Relaxed structures: Hf2Ni2GaBi

Films of Hf2Ni2GaBi were cut with (010) or (100) faces. Each has the bulk's composition, and bare surfaces. Indices refer to the conventional cell of the ordered crystal (Fdd2). On the cubic axes of the simpler crystal in which Ga and Bi aren't told apart, (010) is of the type {110} and (100) is of the type {110}. The in-plane lattice was held at the bulk's, and all atoms relaxed.

Hf2Ni2GaBi (I-42d), relaxed in r2SCAN+rVV10:
{"group": "I-42d", "cell": {"a": 6.018, "c": 11.98}, "sites": [["Bi", "4b", 0, 0, 0.5], ["Ga", "4a", 0, 0, 0], ["Hf", "8c", 0, 0, 0.241], ["Ni", "8d", 0.2417, 0.25, 0.125]]}

The (010) surface of Hf2Ni2GaBi (I-42d), 8.5 Å film, relaxed in r2SCAN:
24
Lattice="7.3745 -0.0018 0 -2.4261 6.9639 0 0 0 19.452" pbc="T T F"
Bi -1.163 3.44 6.148
Hf 1.347 1.791 6.566
Ni 3.649 2.617 6.714
Hf 3.658 5.089 6.67
Ni -1.163 6.11 6.653
Ga 3.529 0.141 6.835
Ni 0.064 2.635 8.628
Hf 0.063 5.099 8.617
Ni 2.469 6.02 8.601
Bi 7.352 0.005 8.692
Hf 4.925 1.875 8.681
Ga 2.484 3.469 8.716
Ga -1.203 3.47 10.736
Bi 3.665 0.006 10.76
Hf 1.238 1.876 10.771
Ni 3.752 2.634 10.824
Hf 3.751 5.099 10.835
Ni -1.218 6.021 10.851
Ga 7.216 0.14 12.618
Ni -0.038 2.617 12.738
Hf -0.029 5.09 12.782
Ni 2.525 6.109 12.799
Hf 5.034 1.791 12.886
Bi 2.524 3.439 13.304

The (010) surface of Hf2Ni2GaBi (I-42d), 8.5 Å film, relaxed in PBEsol:
24
Lattice="7.3338 -0.0005 0 -2.4115 6.926 0 0 0 19.452" pbc="T T F"
Bi -1.154 3.42 6.165
Hf 1.33 1.775 6.578
Ni 3.637 2.603 6.721
Hf 3.647 5.076 6.677
Ni -1.163 6.076 6.658
Ga 3.511 0.138 6.851
Ni 0.063 2.62 8.629
Hf 0.057 5.075 8.625
Ni 2.459 5.988 8.608
Bi 7.315 0.005 8.707
Hf 4.901 1.865 8.685
Ga 2.472 3.449 8.718
Bi 3.648 0.005 10.745
Ga -1.195 3.449 10.734
Hf 1.234 1.865 10.767
Ni 3.73 2.619 10.823
Hf 3.724 5.074 10.828
Ni -1.208 5.988 10.844
Ga 7.178 0.137 12.601
Ni -0.03 2.604 12.731
Hf -0.02 5.077 12.775
Ni 2.503 6.076 12.794
Hf 4.996 1.775 12.874
Bi 2.513 3.42 13.288

The (010) surface of Hf2Ni2GaBi (I-42d), 8.5 Å film, relaxed in r2SCAN+rVV10:
24
Lattice="7.3475 -0.0019 0 -2.4173 6.9385 0 0 0 19.452" pbc="T T F"
Bi -1.159 3.427 6.161
Hf 1.338 1.783 6.57
Ni 3.639 2.606 6.717
Hf 3.64 5.079 6.668
Ni -1.161 6.088 6.656
Ga 3.519 0.137 6.838
Ni 0.064 2.624 8.632
Hf 0.062 5.082 8.622
Ni 2.463 5.999 8.607
Bi 7.328 0.003 8.696
Hf 4.908 1.867 8.683
Ga 2.476 3.456 8.717
Ga -1.198 3.457 10.735
Bi 3.654 0.004 10.756
Hf 1.234 1.868 10.769
Ni 3.738 2.623 10.82
Hf 3.736 5.081 10.83
Ni -1.211 6 10.845
Ga 7.193 0.136 12.614
Ni -0.034 2.607 12.735
Hf -0.034 5.08 12.784
Ni 2.513 6.087 12.796
Hf 5.012 1.782 12.882
Bi 2.515 3.426 13.291

The (100) surface of Hf2Ni2GaBi (I-42d), 8.5 Å film, relaxed in r2SCAN:
24
Lattice="7.3745 -0.0077 0 -2.4206 6.9659 0 0 0 19.4408" pbc="T T F"
Bi 1.322 6.929 6.142
Hf 3.703 5.098 6.56
Ni -1.2 6.052 6.647
Hf 1.346 1.833 6.665
Ni 3.679 2.653 6.708
Ga 5.978 3.578 6.829
Ni 0.077 2.651 8.595
Hf 0.157 5.226 8.611
Ni 2.485 6.033 8.623
Bi 7.361 0.011 8.687
Hf 4.798 1.69 8.675
Ga 2.492 3.474 8.711
Ga 1.282 6.957 10.73
Hf 1.368 1.743 10.83
Ni 3.696 2.55 10.818
Bi 6.151 3.494 10.754
Hf 3.588 5.173 10.766
Ni -1.133 6.134 10.845
Ga 7.188 0.095 12.612
Ni 2.469 6.135 12.733
Ni 0.011 2.569 12.794
Hf 0.136 5.316 12.776
Hf 4.914 1.615 12.88
Bi 2.533 3.446 13.298

The (100) surface of Hf2Ni2GaBi (I-42d), 8.5 Å film, relaxed in PBEsol:
24
Lattice="7.3338 -0.0062 0 -2.4059 6.928 0 0 0 19.4408" pbc="T T F"
Bi 1.318 6.89 6.159
Hf 3.687 5.083 6.573
Hf 1.329 1.811 6.672
Ni 3.661 2.632 6.716
Ni -1.194 6.028 6.652
Ga 5.949 3.56 6.845
Ni 0.078 2.635 8.602
Hf 0.153 5.203 8.619
Ni 2.474 6.003 8.623
Bi 7.322 0.01 8.701
Hf 4.774 1.68 8.679
Ga 2.48 3.455 8.713
Bi 6.119 3.474 10.74
Ga 1.277 6.919 10.728
Hf 1.356 1.739 10.822
Ni 3.677 2.539 10.818
Hf 3.571 5.144 10.761
Ni -1.125 6.099 10.838
Ga 7.152 0.096 12.596
Ni 2.458 6.096 12.725
Ni 0.009 2.564 12.788
Hf 0.126 5.275 12.769
Hf 4.89 1.619 12.868
Bi 2.521 3.426 13.282

The (100) surface of Hf2Ni2GaBi (I-42d), 8.5 Å film, relaxed in r2SCAN+rVV10:
24
Lattice="7.3475 -0.0077 0 -2.4118 6.9404 0 0 0 19.4408" pbc="T T F"
Bi 1.318 6.903 6.155
Hf 3.69 5.084 6.564
Hf 1.332 1.828 6.663
Ni 3.667 2.64 6.711
Ni -1.196 6.033 6.65
Ga 5.96 3.564 6.833
Ni 0.076 2.639 8.602
Hf 0.156 5.207 8.616
Ni 2.478 6.012 8.626
Bi 7.336 0.009 8.69
Hf 4.782 1.684 8.677
Ga 2.483 3.461 8.711
Ga 1.277 6.931 10.729
Hf 1.361 1.737 10.824
Ni 3.684 2.542 10.815
Bi 6.13 3.479 10.75
Hf 3.576 5.154 10.763
Ni -1.13 6.109 10.839
Ga 7.166 0.093 12.608
Ni 2.461 6.11 12.73
Ni 0.01 2.563 12.791
Hf 0.126 5.299 12.778
Hf 4.896 1.613 12.877
Bi 2.524 3.433 13.286
